Relaxed structures: TiMoReS6

In TiMoReS6, every S atom was replaced by Se or Te. Each began in the structure of TiMoReS6, and the atoms and the lattice relaxed within its symmetry.

TiMoReS6 (Cm), relaxed in r2SCAN+rVV10 (VASP):
{"group": "Cm", "cell": {"a": 15.334, "b": 3.196, "c": 7.116, "beta": 111.12}, "sites": [["Mo", "2a", 0.3362, 0, 0.6709], ["Re", "2a", 0.4994, 0.5, 0.9987], ["S", "2a", 0.0021, 0.5, 0.7529], ["S", "2a", 0.0531, 0, 0.358], ["S", "2a", 0.1645, 0, 0.0772], ["S", "2a", 0.224, 0.5, 0.6963], ["S", "2a", 0.3342, 0.5, 0.4171], ["S", "2a", 0.3908, 0, 0.032], ["Ti", "2a", 0.1639, 0.5, 0.3269]]}

TiMoReSe6 (Cm), relaxed in rev-vdW-DF2 (Quantum ESPRESSO):
{"group": "Cm", "cell": {"a": 16.103, "b": 3.329, "c": 7.462, "beta": 111.75}, "sites": [["Mo", "2a", 0.3368, 0, 0.6717], ["Re", "2a", 0.499, 0.5, 0.9981], ["Se", "2a", 0.0032, 0.5, 0.7489], ["Se", "2a", 0.0521, 0, 0.3627], ["Se", "2a", 0.1659, 0, 0.074], ["Se", "2a", 0.2228, 0.5, 0.6991], ["Se", "2a", 0.3347, 0.5, 0.4129], ["Se", "2a", 0.3895, 0, 0.0356], ["Ti", "2a", 0.1638, 0.5, 0.3269]]}

TiMoReTe6 (Cm), relaxed in rev-vdW-DF2 (Quantum ESPRESSO):
{"group": "Cm", "cell": {"a": 17.322, "b": 3.595, "c": 8.016, "beta": 111.58}, "sites": [["Mo", "2a", 0.3374, 0, 0.6719], ["Re", "2a", 0.4986, 0.5, 0.9977], ["Te", "2a", 0.0035, 0.5, 0.7486], ["Te", "2a", 0.051, 0, 0.3649], ["Te", "2a", 0.1664, 0, 0.0715], ["Te", "2a", 0.2227, 0.5, 0.7009], ["Te", "2a", 0.3352, 0.5, 0.4108], ["Te", "2a", 0.3891, 0, 0.0363], ["Ti", "2a", 0.1642, 0.5, 0.3274]]}

TiMoReSe6 (Cm), held on the lattice of TiMoReS6, relaxed in r2SCAN+rVV10 (VASP):
{"group": "Cm", "cell": {"a": 15.334, "b": 3.196, "c": 7.117, "beta": 111.12}, "sites": [["Mo", "2a", 0.3369, 0, 0.6712], ["Re", "2a", 0.4989, 0.5, 0.9982], ["Se", "2a", 0.0069, 0.5, 0.7397], ["Se", "2a", 0.0493, 0, 0.3729], ["Se", "2a", 0.1705, 0, 0.0677], ["Se", "2a", 0.2187, 0.5, 0.7054], ["Se", "2a", 0.3376, 0.5, 0.4035], ["Se", "2a", 0.3849, 0, 0.0439], ["Ti", "2a", 0.1643, 0.5, 0.3274]]}

TiMoReSe6 (Cm), held on the lattice of TiMoReS6, relaxed in rev-vdW-DF2 (Quantum ESPRESSO):
{"group": "Cm", "cell": {"a": 15.256, "b": 3.189, "c": 7.073, "beta": 110.87}, "sites": [["Mo", "2a", 0.3368, 0, 0.6709], ["Re", "2a", 0.499, 0.5, 0.9984], ["Se", "2a", 0.0078, 0.5, 0.7368], ["Se", "2a", 0.0486, 0, 0.3756], ["Se", "2a", 0.1715, 0, 0.066], ["Se", "2a", 0.2177, 0.5, 0.7075], ["Se", "2a", 0.3382, 0.5, 0.4007], ["Se", "2a", 0.3839, 0, 0.0463], ["Ti", "2a", 0.1645, 0.5, 0.3278]]}
